Relaxed structures: Sr2CuGe2

The outermost plane of Sr on both faces of a (010) film of Sr2CuGe2 was replaced by Na, Ba or La. The film has 40 atoms in its cell. They relaxed, at the in-plane lattice that an earlier step gave it.

A (010) film of Sr2CuGe2, about 9 Å thick (on the ordered crystal's own axes), relaxed in PBEsol:
40
Lattice="11.0416 -0.0008 0 -5.0998 10.1937 0 0 0 19.5371" pbc="T T F"
Sr 4.819 3.956 6.293
Sr 1.123 6.237 6.293
Ge 6.182 1.02 6.512
Ge -0.24 9.172 6.512
Ge -1.492 4.551 6.631
Ge 7.434 5.642 6.631
Sr 0.446 2.087 6.696
Sr 5.496 8.106 6.696
Cu 8.5 0.638 6.845
Cu -2.558 9.554 6.845
Ge 2.3 3.986 8.351
Ge 3.642 6.207 8.351
Cu -0.154 4.506 8.646
Cu 6.096 5.687 8.646
Ge 9.851 0.364 8.784
Sr 3.949 1.083 8.798
Sr 7.865 2.916 8.777
Sr -1.923 7.277 8.777
Sr 1.993 9.11 8.798
Ge -3.909 9.829 8.784
Sr 4.543 4.013 10.739
Sr 1.399 6.18 10.739
Sr 0.627 2.18 10.76
Ge -1.359 4.732 10.753
Ge 7.301 5.461 10.753
Sr 5.315 8.013 10.76
Cu 8.646 0.59 10.891
Cu -2.704 9.602 10.891
Ge 6.192 1.11 11.186
Ge -0.25 9.083 11.186
Cu -0.008 4.458 12.693
Cu 5.95 5.735 12.693
Sr 8.046 3.009 12.842
Sr -2.104 7.184 12.842
Ge 9.984 0.545 12.906
Ge -4.042 9.648 12.906
Ge 2.31 4.076 13.025
Ge 3.632 6.117 13.025
Sr 3.673 1.14 13.244
Sr 2.269 9.052 13.244

A (010) film of Sr2CuGe2, about 9 Å thick (on the ordered crystal's own axes), relaxed in r2SCAN:
40
Lattice="11.0416 -0.0008 0 -5.0998 10.1937 0 0 0 19.5371" pbc="T T F"
Sr 4.814 3.951 6.209
Sr 1.128 6.242 6.209
Ge 6.188 1.009 6.441
Ge -0.246 9.184 6.441
Sr 0.448 2.091 6.634
Ge -1.49 4.574 6.587
Ge 7.431 5.619 6.587
Sr 5.493 8.102 6.634
Cu 8.499 0.627 6.812
Cu -2.557 9.566 6.812
Ge 2.3 3.988 8.324
Ge 3.642 6.205 8.324
Cu -0.169 4.509 8.633
Cu 6.11 5.684 8.633
Ge 9.854 0.369 8.757
Sr 3.961 1.081 8.783
Sr 7.872 2.927 8.766
Sr -1.93 7.266 8.766
Sr 1.981 9.112 8.783
Ge -3.912 9.824 8.757
Sr 0.62 2.169 10.771
Sr 4.531 4.015 10.754
Ge -1.362 4.727 10.78
Ge 7.304 5.466 10.78
Sr 1.411 6.178 10.754
Sr 5.322 8.024 10.771
Cu 8.66 0.587 10.904
Cu -2.719 9.606 10.904
Ge 6.192 1.108 11.213
Ge -0.25 9.085 11.213
Cu -0.007 4.469 12.725
Cu 5.949 5.724 12.725
Sr 8.043 3.005 12.903
Sr -2.101 7.188 12.903
Ge 9.981 0.522 12.95
Ge -4.039 9.67 12.95
Ge 2.304 4.087 13.096
Ge 3.638 6.106 13.096
Sr 3.678 1.145 13.328
Sr 2.264 9.047 13.328

A (010) film of Sr2CuGe2, about 9 Å thick (on the ordered crystal's own axes), with Na for the outermost Sr, relaxed in PBEsol:
40
Lattice="11.0416 -0.0008 0 -5.0998 10.1937 0 0 0 19.9512" pbc="T T F"
Ge 6.185 1.013 6.646
Ge -0.243 9.18 6.646
Na 4.844 3.931 6.691
Na 1.098 6.262 6.691
Ge -1.501 4.565 6.916
Ge 7.443 5.628 6.916
Cu 8.503 0.672 7.04
Sr 0.508 2.145 6.951
Sr 5.434 8.048 6.951
Cu -2.561 9.521 7.04
Ge 2.284 4.025 8.733
Ge 3.658 6.168 8.733
Sr 3.96 1.131 8.894
Cu -0.134 4.506 8.905
Cu 6.075 5.687 8.905
Sr 1.981 9.062 8.894
Ge 9.86 0.379 8.972
Sr 7.815 2.913 8.961
Sr -1.873 7.28 8.961
Ge -3.918 9.814 8.972
Cu 8.625 0.59 11.047
Sr 0.677 2.184 10.99
Ge -1.368 4.717 10.979
Ge 7.31 5.476 10.979
Sr 5.265 8.009 10.99
Cu -2.683 9.603 11.047
Sr 4.531 3.965 11.057
Sr 1.411 6.228 11.057
Ge 6.208 1.071 11.219
Ge -0.266 9.122 11.219
Cu -0.012 4.424 12.912
Cu 5.953 5.769 12.912
Ge 9.993 0.531 13.035
Sr 7.983 2.951 13
Sr -2.042 7.242 13
Ge -4.051 9.662 13.035
Na 3.648 1.165 13.26
Ge 2.306 4.083 13.305
Ge 3.635 6.11 13.305
Na 2.294 9.028 13.26

A (010) film of Sr2CuGe2, about 9 Å thick (on the ordered crystal's own axes), with Na for the outermost Sr, relaxed in r2SCAN:
40
Lattice="11.0416 -0.0008 0 -5.0998 10.1937 0 0 0 19.9512" pbc="T T F"
Ge 6.179 1.008 6.574
Ge -0.237 9.185 6.574
Na 4.828 3.947 6.657
Na 1.114 6.246 6.657
Sr 0.519 2.159 6.897
Ge -1.502 4.59 6.874
Ge 7.443 5.603 6.874
Sr 5.423 8.034 6.897
Cu 8.493 0.662 7.008
Cu -2.551 9.531 7.008
Ge 2.286 4.023 8.71
Ge 3.656 6.17 8.71
Ge 9.865 0.388 8.941
Sr 3.97 1.133 8.875
Cu -0.142 4.511 8.899
Cu 6.084 5.682 8.899
Sr 1.972 9.06 8.875
Ge -3.923 9.805 8.941
Sr 7.824 2.923 8.957
Sr -1.882 7.27 8.957
Sr 0.668 2.173 10.994
Ge -1.373 4.708 11.01
Ge 7.315 5.485 11.01
Sr 5.274 8.02 10.994
Cu 8.634 0.585 11.052
Sr 4.522 3.963 11.076
Sr 1.42 6.23 11.076
Cu -2.692 9.608 11.052
Ge 6.206 1.073 11.242
Ge -0.264 9.12 11.242
Cu -0.001 4.434 12.944
Cu 5.943 5.759 12.944
Ge 9.993 0.506 13.078
Sr 7.973 2.937 13.054
Sr -2.031 7.256 13.054
Ge -4.051 9.687 13.078
Na 3.664 1.149 13.295
Na 2.278 9.044 13.295
Ge 2.313 4.088 13.378
Ge 3.629 6.104 13.378

A (010) film of Sr2CuGe2, about 9 Å thick (on the ordered crystal's own axes), with Ba for the outermost Sr, relaxed in PBEsol:
40
Lattice="11.0416 -0.0008 0 -5.0998 10.1937 0 0 0 19.9512" pbc="T T F"
Ba 4.79 3.907 6.207
Ba 1.152 6.286 6.207
Ge 6.237 0.984 6.686
Ge -0.296 9.209 6.686
Ge -1.499 4.552 6.842
Ge 7.441 5.641 6.842
Sr 0.446 2.068 6.931
Sr 5.496 8.125 6.931
Cu 8.533 0.59 7.065
Cu -2.591 9.603 7.065
Ge 2.297 4.012 8.528
Ge 3.645 6.181 8.528
Cu -0.13 4.525 8.828
Cu 6.072 5.668 8.828
Ge 9.844 0.353 9.037
Sr 3.974 1.095 9.004
Sr 7.854 2.897 8.975
Sr -1.912 7.296 8.975
Sr 1.968 9.098 9.004
Ge -3.902 9.84 9.037
Sr 4.518 4.001 10.948
Ge -1.353 4.743 10.914
Ge 7.294 5.45 10.914
Sr 1.424 6.192 10.948
Sr 0.638 2.199 10.976
Sr 5.304 7.994 10.976
Cu 8.622 0.571 11.123
Cu -2.68 9.622 11.123
Ge 6.195 1.084 11.423
Ge -0.253 9.109 11.423
Cu -0.041 4.506 12.886
Cu 5.983 5.687 12.886
Sr 8.046 3.028 13.02
Sr -2.104 7.165 13.02
Ge 9.991 0.544 13.11
Ge -4.049 9.649 13.11
Ge 2.254 4.112 13.266
Ge 3.688 6.081 13.266
Ba 3.702 1.189 13.744
Ba 2.24 9.004 13.744

A (010) film of Sr2CuGe2, about 9 Å thick (on the ordered crystal's own axes), with Ba for the outermost Sr, relaxed in r2SCAN:
40
Lattice="11.0416 -0.0008 0 -5.0998 10.1937 0 0 0 19.9512" pbc="T T F"
Ba 4.794 3.885 6.102
Ba 1.148 6.308 6.102
Ge 6.255 0.964 6.616
Ge -0.313 9.229 6.616
Ge -1.501 4.567 6.795
Ge 7.443 5.626 6.795
Sr 0.447 2.069 6.878
Sr 5.495 8.124 6.878
Cu 8.539 0.57 7.036
Cu -2.597 9.623 7.036
Ge 2.297 4.016 8.502
Ge 3.645 6.177 8.502
Cu -0.143 4.526 8.812
Cu 6.085 5.667 8.812
Ge 9.847 0.354 9.019
Sr 3.985 1.095 8.987
Sr 7.861 2.904 8.962
Sr -1.919 7.288 8.962
Sr 1.956 9.098 8.987
Ge -3.905 9.839 9.019
Ge -1.355 4.742 10.932
Ge 7.297 5.451 10.932
Sr 0.631 2.192 10.989
Sr 4.506 4.001 10.964
Sr 1.436 6.192 10.964
Sr 5.311 8.001 10.989
Cu 8.634 0.57 11.139
Cu -2.693 9.623 11.139
Ge 6.195 1.08 11.449
Ge -0.253 9.113 11.449
Cu -0.048 4.526 12.915
Cu 5.989 5.667 12.915
Sr 8.045 3.027 13.073
Sr -2.103 7.166 13.073
Ge 9.993 0.529 13.156
Ge -4.051 9.664 13.156
Ge 2.237 4.132 13.335
Ge 3.705 6.06 13.335
Ba 3.698 1.212 13.849
Ba 2.244 8.981 13.849

A (010) film of Sr2CuGe2, about 9 Å thick (on the ordered crystal's own axes), with La for the outermost Sr, relaxed in PBEsol:
40
Lattice="11.0416 -0.0008 0 -5.0998 10.1937 0 0 0 19.9512" pbc="T T F"
La 4.761 3.974 6.6
La 1.181 6.219 6.6
Ge 6.095 1.12 6.755
Ge -1.402 4.74 6.82
Ge 7.344 5.453 6.82
Ge -0.153 9.073 6.755
Sr 0.418 2.114 6.861
Sr 5.523 8.078 6.861
Cu 8.412 0.654 7.034
Cu -2.471 9.539 7.034
Ge 2.303 3.991 8.486
Ge 3.639 6.202 8.486
Ge 9.83 0.343 8.925
Cu -0.154 4.564 8.868
Cu 6.096 5.629 8.868
Ge -3.889 9.85 8.925
Sr 3.95 1.081 9.039
Sr 7.902 2.941 8.987
Sr -1.961 7.252 8.987
Sr 1.992 9.112 9.039
Sr 4.542 4.015 10.912
Sr 1.4 6.177 10.912
Sr 0.589 2.155 10.965
Ge -1.339 4.753 11.026
Ge 7.28 5.44 11.026
Sr 5.353 8.038 10.965
Cu 8.646 0.532 11.083
Cu -2.704 9.661 11.083
Ge 6.189 1.105 11.465
Ge -0.247 9.088 11.465
Cu 0.079 4.442 12.917
Cu 5.863 5.751 12.917
Ge 9.894 0.356 13.132
Sr 8.073 2.982 13.09
Sr -2.131 7.211 13.09
Ge -3.952 9.837 13.132
Ge 2.397 3.976 13.196
Ge 3.545 6.216 13.196
La 3.731 1.122 13.351
La 2.211 9.071 13.351

A (010) film of Sr2CuGe2, about 9 Å thick (on the ordered crystal's own axes), with La for the outermost Sr, relaxed in r2SCAN:
40
Lattice="11.0416 -0.0008 0 -5.0998 10.1937 0 0 0 19.9512" pbc="T T F"
La 4.782 3.959 6.507
La 1.16 6.234 6.507
Ge 6.109 1.111 6.687
Ge -0.167 9.082 6.687
Sr 0.426 2.105 6.807
Ge -1.413 4.724 6.784
Ge 7.355 5.469 6.784
Sr 5.516 8.088 6.807
Cu 8.42 0.661 7.004
Cu -2.479 9.532 7.004
Ge 2.311 3.993 8.451
Ge 3.63 6.2 8.451
Cu -0.166 4.569 8.848
Cu 6.108 5.624 8.848
Ge 9.831 0.346 8.905
Ge -3.889 9.847 8.905
Sr 3.967 1.071 9.022
Sr 7.906 2.945 8.988
Sr -1.964 7.248 8.988
Sr 1.975 9.122 9.022
Sr 4.525 4.025 10.929
Sr 1.417 6.168 10.929
Sr 0.586 2.151 10.964
Ge -1.339 4.75 11.046
Ge 7.281 5.443 11.046
Sr 5.356 8.041 10.964
Cu 8.658 0.527 11.103
Cu -2.716 9.666 11.103
Ge 6.18 1.103 11.5
Ge -0.238 9.09 11.5
Cu 0.071 4.435 12.948
Cu 5.871 5.758 12.948
Sr 8.066 2.991 13.144
Sr -2.124 7.202 13.144
Ge 9.904 0.372 13.167
Ge -3.963 9.821 13.167
Ge 2.383 3.985 13.264
Ge 3.559 6.208 13.264
La 3.709 1.138 13.445
La 2.232 9.055 13.445
